Relaxed structures: Cu3O

Hydrostatic pressure was applied to Cu3O. The atoms and the lattice relaxed at each pressure.

Cu3O (P-31m), relaxed in r2SCAN+D4 (our DFT code):
{"group": "P-31m", "cell": {"a": 4.708, "c": 4.409}, "sites": [["Cu", "6k", 0, 0.3117, 0.2838], ["O", "2c", "1/3", "2/3", 0]]}

Cu3O (P-31m), relaxed in HISS (our DFT code):
{"group": "P-31m", "cell": {"a": 4.827, "c": 4.347}, "sites": [["Cu", "6k", 0, 0.3084, 0.2739], ["O", "2c", "1/3", "2/3", 0]]}

Cu3O (P-31m), relaxed in vdW-DF-C09 (SIESTA):
{"group": "P-31m", "cell": {"a": 4.703, "c": 4.451}, "sites": [["Cu", "6k", 0, 0.3124, 0.2834], ["O", "2c", "1/3", "2/3", 0]]}

Cu3O (P-31m), at 3 GPa, relaxed in r2SCAN (our DFT code):
{"group": "P-31m", "cell": {"a": 4.695, "c": 4.409}, "sites": [["Cu", "6k", 0, 0.312, 0.2841], ["O", "2c", "1/3", "2/3", 0]]}

Cu3O (P-31m), at 3 GPa, relaxed in PBEsol (our DFT code):
{"group": "P-31m", "cell": {"a": 4.654, "c": 4.427}, "sites": [["Cu", "6k", 0, 0.3132, 0.2848], ["O", "2c", "1/3", "2/3", 0]]}

Cu3O (P-31m), at 3 GPa, relaxed in AM05 (VASP):
{"group": "P-31m", "cell": {"a": 4.654, "c": 4.437}, "sites": [["Cu", "6k", 0, 0.3135, 0.2847], ["O", "2c", "1/3", "2/3", 0]]}

Cu3O (P-31m), at 3 GPa, relaxed in r2SCAN-L (VASP):
{"group": "P-31m", "cell": {"a": 4.73, "c": 4.432}, "sites": [["Cu", "6k", 0, 0.3116, 0.2838], ["O", "2c", "1/3", "2/3", 0]]}

Cu3O (P-31m), at 3 GPa, relaxed in r2SCAN+D4 (our DFT code):
{"group": "P-31m", "cell": {"a": 4.675, "c": 4.395}, "sites": [["Cu", "6k", 0, 0.3118, 0.2842], ["O", "2c", "1/3", "2/3", 0]]}

Cu3O (P-31m), at 3 GPa, relaxed in HISS (our DFT code):
{"group": "P-31m", "cell": {"a": 4.788, "c": 4.329}, "sites": [["Cu", "6k", 0, 0.3085, 0.2748], ["O", "2c", "1/3", "2/3", 0]]}

Cu3O (P-31m), at 3 GPa, relaxed in HSE06 (our DFT code):
{"group": "P-31m", "cell": {"a": 4.782, "c": 4.361}, "sites": [["Cu", "6k", 0, 0.3092, 0.2771], ["O", "2c", "1/3", "2/3", 0]]}

Cu3O (P-31m), at 3 GPa, relaxed in vdW-DF-C09 (SIESTA):
{"group": "P-31m", "cell": {"a": 4.672, "c": 4.436}, "sites": [["Cu", "6k", 0, 0.3126, 0.2838], ["O", "2c", "1/3", "2/3", 0]]}

Cu3O (P-31m), at 6 GPa, relaxed in r2SCAN (our DFT code):
{"group": "P-31m", "cell": {"a": 4.663, "c": 4.397}, "sites": [["Cu", "6k", 0, 0.3121, 0.2844], ["O", "2c", "1/3", "2/3", 0]]}

Cu3O (P-31m), at 6 GPa, relaxed in PBEsol (our DFT code):
{"group": "P-31m", "cell": {"a": 4.624, "c": 4.412}, "sites": [["Cu", "6k", 0, 0.3133, 0.2851], ["O", "2c", "1/3", "2/3", 0]]}

Cu3O (P-31m), at 6 GPa, relaxed in AM05 (VASP):
{"group": "P-31m", "cell": {"a": 4.623, "c": 4.423}, "sites": [["Cu", "6k", 0, 0.3136, 0.2851], ["O", "2c", "1/3", "2/3", 0]]}

Cu3O (P-31m), at 6 GPa, relaxed in r2SCAN-L (VASP):
{"group": "P-31m", "cell": {"a": 4.699, "c": 4.418}, "sites": [["Cu", "6k", 0, 0.3116, 0.2841], ["O", "2c", "1/3", "2/3", 0]]}

Cu3O (P-31m), at 6 GPa, relaxed in r2SCAN+D4 (our DFT code):
{"group": "P-31m", "cell": {"a": 4.645, "c": 4.383}, "sites": [["Cu", "6k", 0, 0.3119, 0.2845], ["O", "2c", "1/3", "2/3", 0]]}

Cu3O (P-31m), at 6 GPa, relaxed in HISS (our DFT code):
{"group": "P-31m", "cell": {"a": 4.753, "c": 4.312}, "sites": [["Cu", "6k", 0, 0.3086, 0.2756], ["O", "2c", "1/3", "2/3", 0]]}

Cu3O (P-31m), at 6 GPa, relaxed in HSE06 (our DFT code):
{"group": "P-31m", "cell": {"a": 4.746, "c": 4.345}, "sites": [["Cu", "6k", 0, 0.3094, 0.2778], ["O", "2c", "1/3", "2/3", 0]]}

Cu3O (P-31m), at 6 GPa, relaxed in vdW-DF-C09 (SIESTA):
{"group": "P-31m", "cell": {"a": 4.641, "c": 4.425}, "sites": [["Cu", "6k", 0, 0.3126, 0.2841], ["O", "2c", "1/3", "2/3", 0]]}

Cu3O (P-31m), at 12 GPa, relaxed in r2SCAN (our DFT code):
{"group": "P-31m", "cell": {"a": 4.607, "c": 4.374}, "sites": [["Cu", "6k", 0, 0.3123, 0.285], ["O", "2c", "1/3", "2/3", 0]]}

Cu3O (P-31m), at 12 GPa, relaxed in PBEsol (our DFT code):
{"group": "P-31m", "cell": {"a": 4.57, "c": 4.39}, "sites": [["Cu", "6k", 0, 0.3134, 0.2856], ["O", "2c", "1/3", "2/3", 0]]}

Cu3O (P-31m), at 12 GPa, relaxed in AM05 (VASP):
{"group": "P-31m", "cell": {"a": 4.568, "c": 4.399}, "sites": [["Cu", "6k", 0, 0.3137, 0.2856], ["O", "2c", "1/3", "2/3", 0]]}

Cu3O (P-31m), at 12 GPa, relaxed in r2SCAN-L (VASP):
{"group": "P-31m", "cell": {"a": 4.64, "c": 4.398}, "sites": [["Cu", "6k", 0, 0.3118, 0.2847], ["O", "2c", "1/3", "2/3", 0]]}

Cu3O (P-31m), at 12 GPa, relaxed in r2SCAN+D4 (our DFT code):
{"group": "P-31m", "cell": {"a": 4.59, "c": 4.361}, "sites": [["Cu", "6k", 0, 0.3121, 0.285], ["O", "2c", "1/3", "2/3", 0]]}

Cu3O (P-31m), at 12 GPa, relaxed in HISS (our DFT code):
{"group": "P-31m", "cell": {"a": 4.691, "c": 4.283}, "sites": [["Cu", "6k", 0, 0.3089, 0.2769], ["O", "2c", "1/3", "2/3", 0]]}

Cu3O (P-31m), at 12 GPa, relaxed in HSE06 (our DFT code):
{"group": "P-31m", "cell": {"a": 4.683, "c": 4.316}, "sites": [["Cu", "6k", 0, 0.3097, 0.279], ["O", "2c", "1/3", "2/3", 0]]}

Cu3O (P-31m), at 12 GPa, relaxed in vdW-DF-C09 (SIESTA):
{"group": "P-31m", "cell": {"a": 4.592, "c": 4.392}, "sites": [["Cu", "6k", 0, 0.3121, 0.2845], ["O", "2c", "1/3", "2/3", 0]]}
